Relaxed structures: IrPdSi2

The amount of Zn in IrPdSi2 was varied, by putting it in place of one Pd atom in cells of 32 and 16 atoms. In each cell the atoms and the lattice relaxed.

IrPdSi2 (Pmn21), relaxed in PBEsol (VASP):
{"group": "Pmn2_1", "cell": {"a": 3.498, "b": 5.424, "c": 6.035}, "sites": [["Ir", "2a", 0, 0.7528, 0.8017], ["Pd", "2a", 0, 0.2546, 0.6958], ["Si", "2a", 0, 0.4257, 0.0793], ["Si", "2a", 0, 0.9368, 0.4232]]}

Zn substituting for Pd in IrPdSi2 (Pmn21), 12.5% Zn, relaxed in PBEsol (VASP):
32
Lattice="0 5.4247 5.9926 0 -5.4398 6.006 7.0359 -5.4322 0.0067" pbc="T T T"
Si 3.544 -3.146 0.533
Pd 1.788 -1.385 1.153
Ir 5.386 -4.092 1.852
Si 0 -0.435 2.501
Si 1.758 -2.316 3.495
Si 5.233 -2.273 3.469
Zn 0 1.426 4.057
Pd 3.55 -4.056 4.186
Ir 3.529 -6.791 4.835
Ir 3.507 -1.358 4.829
Ir 0 -1.262 4.824
Ir 0 3.999 4.802
Si 1.747 -5.1 5.516
Si 5.289 0.332 5.509
Si 5.248 -5.106 5.567
Si 1.787 0.326 5.56
Si 0 -3.103 6.419
Si 3.492 -3.153 6.532
Si 0 2.334 6.524
Pd 5.264 -6.838 7.174
Pd 1.772 -1.406 7.167
Pd 5.248 -1.392 7.152
Ir 5.291 -4.104 7.836
Ir 1.745 1.328 7.83
Ir 1.65 -4.1 7.851
Si 3.499 -5.755 8.533
Si 0 -0.383 8.532
Si 3.537 -0.323 8.526
Si 1.803 -2.28 9.468
Si 5.277 -2.323 9.495
Pd 0 1.371 10.144
Pd 3.486 -4.063 10.186

Zn substituting for Pd in IrPdSi2 (Pmn21), 25% Zn, relaxed in PBEsol (VASP):
16
Lattice="-3.5448 5.4281 -0.0174 -3.5448 -5.4281 0.0174 3.5448 -0.0196 5.9711" pbc="T T T"
Si -3.545 -3.09 0.445
Si -3.545 2.28 0.608
Pd -5.297 -1.397 1.148
Pd -1.792 -1.397 1.148
Ir -1.685 1.337 1.84
Ir -1.86 -4.091 1.858
Si 0 -0.415 2.481
Si -3.545 -0.347 2.513
Si -1.731 -2.275 3.476
Si -1.814 3.153 3.458
Pd -3.545 1.385 4.101
Zn 0 1.404 4.068
Ir 0 -1.235 4.809
Ir 0 3.926 4.813
Si -1.864 0.301 5.501
Si 1.864 0.301 5.501

Zn substituting for Pd in IrPdSi2 (Pmn21), 25% Zn, relaxed in r2SCAN (VASP):
16
Lattice="-3.5513 5.4516 -0.0175 -3.5513 -5.4516 0.0175 3.5513 -0.0197 6.0127" pbc="T T T"
Si -3.551 -3.108 0.444
Si -3.551 2.294 0.597
Pd -5.307 -1.391 1.166
Pd -1.795 -1.391 1.166
Ir -1.695 1.355 1.843
Ir -1.856 -4.097 1.86
Si 0 -0.406 2.508
Si -3.551 -0.344 2.543
Si -1.735 -2.286 3.492
Si -1.816 3.165 3.474
Pd -3.551 1.377 4.143
Zn 0 1.401 4.1
Ir 0 -1.252 4.826
Ir 0 3.933 4.833
Si -1.867 0.296 5.553
Si 1.867 0.296 5.553
